Relaxed structures: LaRhO3

Films of LaRhO3 with (001) faces were cut to different thicknesses. Each has the bulk's composition, and bare surfaces. The in-plane lattice was held at the bulk's, and all atoms relaxed.

LaRhO3 (Pnma), relaxed in PBEsol:
{"group": "Pnma", "cell": {"a": 5.769, "b": 7.833, "c": 5.424}, "sites": [["La", "4c", 0.069, 0.75, 0.0198], ["O", "4c", 0.0243, 0.25, 0.4006], ["O", "8d", 0.1989, 0.0498, 0.8095], ["Rh", "4b", 0, 0, 0.5]]}

The (001) surface of LaRhO3 (Pnma), 5.4 Å film, relaxed in PBEsol:
20
Lattice="5.7694 0 0 0 7.8329 0 0 0 17.7812" pbc="T T F"
O 4.71 4.073 6.648
O 4.71 7.676 6.648
O 3.018 1.958 7.181
La 5.376 1.958 7.476
La 0.015 5.875 7.51
Rh 3.041 0.026 7.721
Rh 3.041 3.891 7.721
O 2.56 5.875 7.89
O 1.188 0.327 8.387
O 1.188 3.589 8.387
O 4.073 0.327 9.394
O 4.073 3.589 9.394
O 5.445 5.875 9.891
Rh 0.156 0.026 10.06
Rh 0.156 3.891 10.06
La 2.491 1.958 10.306
La 2.899 5.875 10.271
O 0.133 1.958 10.6
O 1.826 4.073 11.133
O 1.826 7.676 11.133

The (001) surface of LaRhO3 (Pnma), 8.1 Å film, relaxed in PBEsol:
30
Lattice="5.7694 0 0 0 7.8329 0 0 0 20.4938" pbc="T T F"
O 4.733 4.089 6.679
O 4.733 7.66 6.679
O 3.015 1.958 7.148
La 0.187 5.875 7.379
La 5.412 1.958 7.491
Rh 3.025 0.026 7.697
Rh 3.025 3.89 7.697
O 2.603 5.875 7.869
O 1.163 0.394 8.57
O 1.163 3.522 8.57
O 4.035 0.388 9.353
O 4.035 3.529 9.353
O 5.6 5.875 9.658
Rh 0 0 10.247
La 2.485 1.958 10.177
Rh 0 3.916 10.247
La 3.285 5.875 10.317
O 0.169 1.958 10.835
O 1.735 4.304 11.141
O 1.735 7.445 11.141
O 4.606 4.311 11.924
O 4.606 7.439 11.924
O 3.166 1.958 12.625
Rh 2.745 3.943 12.797
Rh 2.745 7.807 12.797
La 0.358 5.875 13.003
La 5.583 1.958 13.115
O 2.755 5.875 13.345
O 1.037 0.173 13.815
O 1.037 3.743 13.815

The (001) surface of LaRhO3 (Pnma), 10.9 Å film, relaxed in PBEsol:
40
Lattice="5.7694 0 0 0 7.8329 0 0 0 23.2065" pbc="T T F"
O 4.739 4.076 6.671
O 4.739 7.673 6.671
O 3.007 1.958 7.176
La 0.167 5.875 7.383
La 5.397 1.958 7.512
Rh 3.038 0.015 7.704
Rh 3.038 3.901 7.704
O 2.601 5.875 7.842
O 1.164 0.352 8.572
O 1.164 3.564 8.572
O 4.041 0.39 9.367
O 4.041 3.527 9.367
O 5.576 5.875 9.669
La 2.421 1.958 10.123
Rh 0.011 3.926 10.242
Rh 0.011 7.824 10.242
La 3.196 5.875 10.283
O 0.13 1.958 10.809
O 1.721 4.347 11.301
O 1.721 7.403 11.301
O 4.606 4.347 11.906
O 4.606 7.403 11.906
O 3.015 1.958 12.397
La 0.311 5.875 12.924
Rh 2.895 3.926 12.965
Rh 2.895 7.824 12.965
La 5.306 1.958 13.083
O 2.692 5.875 13.538
O 1.157 0.39 13.84
O 1.157 3.527 13.84
O 4.049 0.352 14.634
O 4.049 3.564 14.634
O 5.486 5.875 15.365
Rh 0.153 0.015 15.503
Rh 0.153 3.901 15.503
La 2.513 1.958 15.694
La 3.051 5.875 15.823
O 0.122 1.958 16.031
O 1.854 4.076 16.535
O 1.854 7.673 16.535
